Relaxed structures: Co4PtAl5

In Co4PtAl5, every Pt atom was replaced by Rh, Ag or Ir. Each began in the structure of Co4PtAl5, and the atoms and the lattice relaxed within its symmetry.

Co4RhAl5 (P4/mmm), relaxed in PBEsol (VASP):
{"group": "P4/mmm", "cell": {"a": 2.861, "c": 14.233}, "sites": [["Al", "1d", 0.5, 0.5, 0.5], ["Al", "2h", 0.5, 0.5, 0.1086], ["Al", "2h", 0.5, 0.5, 0.304], ["Co", "2g", 0, 0, 0.2056], ["Co", "2g", 0, 0, 0.4019], ["Rh", "1a", 0, 0, 0]]}

Co4IrAl5 (P4/mmm), spin-polarized, relaxed in PBEsol (VASP):
{"group": "P4/mmm", "cell": {"a": 2.87, "c": 14.23}, "sites": [["Al", "1d", 0.5, 0.5, 0.5], ["Al", "2h", 0.5, 0.5, 0.1099], ["Al", "2h", 0.5, 0.5, 0.3045], ["Co", "2g", 0, 0, 0.2065], ["Co", "2g", 0, 0, 0.4021], ["Ir", "1a", 0, 0, 0]]}
